Relaxed structures: CoGa2O4

A uniaxial stress strained CoGa2O4 along [110]. Positive strain is tensile. Indices refer to the conventional cell of the ordered crystal (Fd-3m). The atoms and the rest of the lattice relaxed, so that the only stress is the imposed one.

CoGa2O4 (Fd-3m), spin-polarized, relaxed in PBE (VASP):
{"group": "Fd-3m", "origin": 2, "cell": {"a": 8.448}, "sites": [["Co", "8b", 0.125, 0.125, 0.625], ["Ga", "16c", 0, 0, 0], ["O", "32e", 0.0111, 0.0111, 0.2389]]}

CoGa2O4 (Fd-3m), -1% uniaxial strain along [110], spin-polarized, relaxed in PBE (VASP):
{"group": "Imma", "cell": {"a": 5.914, "b": 5.976, "c": 8.496}, "sites": [["Co", "4e", 0, 0.25, 0.6262], ["Ga", "4a", 0, 0, 0], ["Ga", "4c", 0.25, 0.25, 0.25], ["O", "8h", 0, 0.0215, 0.238], ["O", "8i", 0.229, 0.25, 0.0116]]}

CoGa2O4 (Fd-3m), +1% uniaxial strain along [110], spin-polarized, relaxed in PBE (VASP):
{"group": "Imma", "cell": {"a": 5.972, "b": 6.033, "c": 8.398}, "sites": [["Co", "4e", 0, 0.25, 0.3738], ["Ga", "4a", 0, 0, 0], ["Ga", "4d", 0.25, 0.25, 0.75], ["O", "8h", 0, 0.0233, 0.7605], ["O", "8i", 0.2272, 0.25, 0.9899]]}

CoGa2O4 (Fd-3m), +2% uniaxial strain along [110], spin-polarized, relaxed in PBE (VASP):
{"group": "Imma", "cell": {"a": 5.971, "b": 6.093, "c": 8.349}, "sites": [["Co", "4e", 0, 0.25, 0.3727], ["Ga", "4a", 0, 0, 0], ["Ga", "4d", 0.25, 0.25, 0.75], ["O", "8h", 0, 0.0244, 0.76], ["O", "8i", 0.2267, 0.25, 0.9909]]}

CoGa2O4 (Fd-3m), +2% uniaxial strain along [110], other dimensions held, spin-polarized, relaxed in PBE (VASP):
{"group": "Imma", "cell": {"a": 5.974, "b": 6.093, "c": 8.448}, "sites": [["Co", "4e", 0, 0.25, 0.3728], ["Ga", "4a", 0, 0, 0], ["Ga", "4d", 0.25, 0.25, 0.75], ["O", "8h", 0, 0.0238, 0.7611], ["O", "8i", 0.2273, 0.25, 0.9898]]}
